Relaxed structures: Ga8TeSe5S2

In Ga8TeSe5S2, one S atom in 4 (site 1 of 2) was replaced by P or Br. All runs used one cell of 32 atoms, in which the atoms and the lattice relaxed.

Ga8TeSe5S2 (P1), relaxed in r2SCAN+D3(BJ) (our DFT code):
32
Lattice="-1.256 -3.7586 6.3642 1.2562 -3.7571 -6.3633 15.2735 1.8777 6.3338" pbc="T T T"
Te 3.309 -3.739 -3.767
Ga 1.728 -1.861 -2.906
Se 6.122 -3.778 -0.963
S 2.317 -5.617 -0.663
S 2.317 -1.859 -0.663
Se 10.772 -3.777 -0.045
Ga 1.136 -3.738 0.138
Ga 7.053 -1.898 0.315
Ga 9.431 -1.898 0.817
Se 13.739 -1.862 1.596
Se 5.5 -5.656 2.212
Se 5.5 -1.898 2.212
Te 2.053 -3.74 2.597
Ga 14.641 -3.741 2.89
S 9.991 -5.656 3.103
S 9.991 -1.898 3.102
Ga 6.42 -3.777 3.498
Ga 0.472 -1.862 3.457
Ga 6.42 -0.019 3.498
Ga 8.813 -3.777 3.945
Ga 8.813 -0.019 3.944
Se 13.067 -3.74 4.771
Se 13.067 0.018 4.771
Se 4.866 -3.778 5.401
Ga 14.014 -5.619 6.04
Ga 14.013 -1.861 6.04
Se 9.515 -3.777 6.319
Ga -0.12 -3.739 6.501
Ga 5.797 -1.899 6.679
Ga 8.174 -1.899 7.181
Se 12.483 -1.863 7.959
Ga 13.385 -3.742 9.254

Ga8TeSe5S2 (P1), relaxed in LDA (GPAW):
32
Lattice="-1.2471 -3.7257 6.3102 1.2463 -3.7255 -6.3102 14.8622 1.8643 6.222" pbc="T T T"
Te 3.295 -3.714 -3.727
Ga 1.714 -1.853 -2.881
Se 5.904 -3.737 -0.996
S 2.331 -5.575 -0.644
S 2.332 -1.85 -0.644
Se 10.568 -3.737 -0.073
Ga 1.127 -3.713 0.145
Ga 6.852 -1.874 0.278
Ga 9.211 -1.874 0.773
Se 13.316 -1.849 1.521
Se 5.283 -5.6 2.153
Se 5.284 -1.874 2.153
Te 2.049 -3.714 2.583
Ga 14.232 -3.713 2.814
S 9.796 -5.6 3.049
S 9.796 -1.874 3.049
Ga 6.224 -3.737 3.433
Ga 0.467 -1.853 3.429
Ga 6.224 -0.011 3.433
Ga 8.598 -3.737 3.88
Ga 8.598 -0.011 3.88
Se 12.645 -3.71 4.672
Se 12.645 0.016 4.672
Se 4.657 -3.737 5.315
Ga 13.612 -5.574 5.932
Ga 13.613 -1.848 5.932
Se 9.322 -3.738 6.237
Ga -0.119 -3.713 6.455
Ga 5.605 -1.874 6.588
Ga 7.964 -1.874 7.083
Se 12.069 -1.849 7.832
Ga 12.985 -3.713 9.124

P substituting for S (site 1 of 2) in Ga8TeSe5S2 (P1), 1 in 4, spin-polarized, relaxed in r2SCAN+D3(BJ) (our DFT code):
32
Lattice="-1.273 -3.7754 6.4039 1.2832 -3.7775 -6.4031 14.869 1.8683 6.2433" pbc="T T T"
Te 3.295 -3.77 -3.784
Ga 1.725 -1.884 -2.912
Se 5.971 -3.791 -1.044
S 2.297 -5.656 -0.66
S 2.292 -1.88 -0.661
Se 10.515 -3.781 -0.144
Ga 1.122 -3.769 0.147
Ga 6.893 -1.906 0.251
Ga 9.272 -1.904 0.834
Se 13.355 -1.905 1.485
Se 5.339 -5.682 2.164
Se 5.334 -1.906 2.159
Te 2.015 -3.767 2.619
Ga 14.236 -3.793 2.785
S 9.737 -5.678 3.04
P 9.89 -1.901 3.062
Ga 6.261 -3.792 3.455
Ga 0.446 -1.882 3.493
Ga 6.256 -0.017 3.454
Ga 8.677 -3.722 3.854
Ga 8.671 -0.083 3.853
Se 12.675 -3.792 4.68
Se 12.671 -0.017 4.678
Se 4.693 -3.799 5.361
Ga 13.601 -5.68 5.957
Ga 13.593 -1.903 5.956
Se 9.237 -3.799 6.26
Ga -0.152 -3.769 6.552
Ga 5.585 -1.904 6.647
Ga 7.967 -1.902 7.155
Se 12.074 -1.904 7.889
Ga 12.959 -3.793 9.187

P substituting for S (site 1 of 2) in Ga8TeSe5S2 (P1), 1 in 4, spin-polarized, relaxed in rVV10 (our DFT code):
32
Lattice="-1.3071 -3.8598 6.5469 1.32 -3.8622 -6.5458 14.8742 1.9045 6.3014" pbc="T T T"
Te 3.376 -3.853 -3.863
Ga 1.779 -1.925 -2.971
Se 5.929 -3.879 -1.113
S 2.356 -5.779 -0.672
S 2.35 -1.921 -0.674
Se 10.58 -3.87 -0.185
Ga 1.156 -3.852 0.156
Ga 6.88 -1.952 0.214
Ga 9.305 -1.95 0.824
Se 13.351 -1.953 1.435
Se 5.284 -5.814 2.169
Se 5.283 -1.953 2.164
Te 2.06 -3.849 2.681
Ga 14.249 -3.885 2.768
S 9.775 -5.808 3.063
P 9.955 -1.947 3.092
Ga 6.235 -3.882 3.494
Ga 6.23 -0.019 3.492
Ga 0.463 -1.924 3.577
Ga 8.7 -3.798 3.892
Ga 8.694 -0.1 3.891
Se 12.646 -3.882 4.7
Se 12.641 -0.022 4.698
Se 4.616 -3.889 5.436
Ga 13.596 -5.812 6.005
Ga 13.584 -1.951 6.006
Se 9.266 -3.886 6.362
Ga -0.152 -3.853 6.704
Ga 5.525 -1.95 6.75
Ga 7.958 -1.948 7.272
Se 12.031 -1.952 7.983
Ga 12.938 -3.883 9.312

P substituting for S (site 1 of 2) in Ga8TeSe5S2 (P1), 1 in 4, spin-polarized, relaxed in LDA (GPAW):
32
Lattice="-1.2677 -3.7451 6.354 1.2815 -3.7475 -6.3527 14.4251 1.8451 6.114" pbc="T T T"
Te 3.29 -3.73 -3.746
Ga 1.718 -1.861 -2.891
Se 5.738 -3.775 -1.087
S 2.318 -5.597 -0.643
S 2.311 -1.853 -0.645
Se 10.29 -3.763 -0.18
Ga 1.119 -3.727 0.152
Ga 6.674 -1.906 0.211
Ga 9.032 -1.904 0.8
Se 12.908 -1.889 1.384
Se 5.106 -5.651 2.103
Se 5.098 -1.905 2.096
Te 2.009 -3.726 2.604
Ga 13.801 -3.761 2.684
S 9.524 -5.646 2.983
P 9.72 -1.899 3.014
Ga 6.05 -3.775 3.387
Ga 6.044 -0.032 3.385
Ga 0.441 -1.857 3.464
Ga 8.446 -3.697 3.778
Ga 8.439 -0.107 3.777
Se 12.229 -3.758 4.557
Se 12.223 -0.014 4.554
Se 4.463 -3.787 5.269
Ga 13.176 -5.632 5.827
Ga 13.163 -1.885 5.826
Se 9.015 -3.785 6.174
Ga -0.149 -3.728 6.509
Ga 5.364 -1.904 6.552
Ga 7.733 -1.902 7.055
Se 11.633 -1.888 7.739
Ga 12.528 -3.763 9.035

Br substituting for S (site 1 of 2) in Ga8TeSe5S2 (P1), 1 in 4, relaxed in r2SCAN+D3(BJ) (our DFT code):
32
Lattice="-1.2572 -3.7867 6.3945 1.2613 -3.7915 -6.3965 15.2711 1.8883 6.3578" pbc="T T T"
Te 3.322 -3.77 -3.796
Ga 1.756 -1.875 -2.926
Se 6.117 -3.793 -0.962
S 2.333 -5.661 -0.675
S 2.332 -1.872 -0.676
Se 10.816 -3.827 -0.031
Ga 1.16 -3.767 0.126
Ga 7.034 -1.874 0.265
Ga 9.434 -1.896 0.506
Se 13.775 -1.883 1.597
Se 5.462 -5.686 2.189
Se 5.542 -1.855 2.222
Te 2.062 -3.763 2.597
Ga 14.667 -3.776 2.894
S 10.067 -5.726 3.093
Br 9.956 -1.902 3.098
Ga 6.35 -3.791 3.492
Ga 0.494 -1.871 3.473
Ga 6.398 0.061 3.529
Ga 8.756 0.175 4.059
Ga 8.535 -4.416 4.264
Se 13.097 -3.775 4.787
Se 13.097 0.013 4.788
Se 4.819 -3.766 5.424
Ga 14.036 -5.67 6.055
Ga 14.034 -1.881 6.055
Se 9.586 -3.753 6.386
Ga -0.098 -3.766 6.523
Ga 5.787 -1.896 6.708
Ga 8.176 -1.914 7.219
Se 12.515 -1.879 7.992
Ga 13.407 -3.775 9.288

Br substituting for S (site 1 of 2) in Ga8TeSe5S2 (P1), 1 in 4, relaxed in rVV10 (our DFT code):
32
Lattice="-1.2968 -3.8801 6.5695 1.2949 -3.8911 -6.5764 15.151 1.9524 6.4241" pbc="T T T"
Te 3.379 -3.906 -3.888
Ga 1.795 -1.96 -2.977
Se 5.985 -3.888 -1.063
S 2.375 -5.843 -0.679
S 2.381 -1.958 -0.673
Se 10.84 -3.889 -0.105
Ga 1.182 -3.899 0.148
Ga 6.907 -1.926 0.22
Ga 9.39 -1.933 0.527
Se 13.632 -1.952 1.552
Se 5.366 -5.805 2.175
Se 5.391 -1.933 2.219
Te 2.081 -3.895 2.684
Ga 14.534 -3.895 2.884
Ga 14.535 -0.007 2.889
S 10.012 -5.798 3.113
Br 10.06 -1.931 3.142
Ga 6.258 -3.889 3.534
Ga 6.255 0.031 3.537
Ga 0.495 -1.954 3.597
Ga 8.688 -4.065 4.091
Ga 8.694 0.217 4.098
Se 12.932 -3.89 4.83
Se 12.928 -0.004 4.835
Se 4.702 -3.833 5.506
Ga 13.885 -5.834 6.128
Ga 13.883 -1.946 6.133
Se 9.53 -3.847 6.456
Ga -0.112 -3.896 6.721
Ga 5.68 -1.915 6.818
Ga 8.12 -1.92 7.337
Se 12.33 -1.945 8.124

Br substituting for S (site 1 of 2) in Ga8TeSe5S2 (P1), 1 in 4, relaxed in LDA (GPAW):
32
Lattice="-1.2456 -3.749 6.3429 1.2552 -3.7621 -6.3488 14.8132 1.8634 6.2407" pbc="T T T"
Te 3.309 -3.743 -3.766
Ga 1.746 -1.862 -2.906
Se 5.867 -3.777 -1
S 2.355 -5.614 -0.66
S 2.352 -1.857 -0.661
Se 10.603 -3.799 -0.055
Ga 1.158 -3.736 0.125
Ga 6.813 -1.872 0.206
Ga 9.191 -1.898 0.49
Se 13.311 -1.882 1.513
Se 5.234 -5.633 2.119
Se 5.325 -1.844 2.156
Te 2.059 -3.726 2.578
Ga 14.214 -3.76 2.807
S 9.869 -5.676 3.03
Br 9.645 -1.937 3.072
Ga 6.143 -3.77 3.428
Ga 0.489 -1.856 3.447
Ga 6.166 0.064 3.464
Ga 8.493 0.22 4.023
Ga 8.367 -4.276 4.146
Se 12.632 -3.755 4.676
Se 12.63 -0.002 4.676
Se 4.598 -3.737 5.332
Ga 13.593 -5.634 5.934
Ga 13.591 -1.878 5.936
Se 9.371 -3.739 6.319
Ga -0.094 -3.733 6.473
Ga 5.58 -1.884 6.613
Ga 7.951 -1.9 7.121
Se 12.058 -1.874 7.855
Ga 12.967 -3.752 9.149
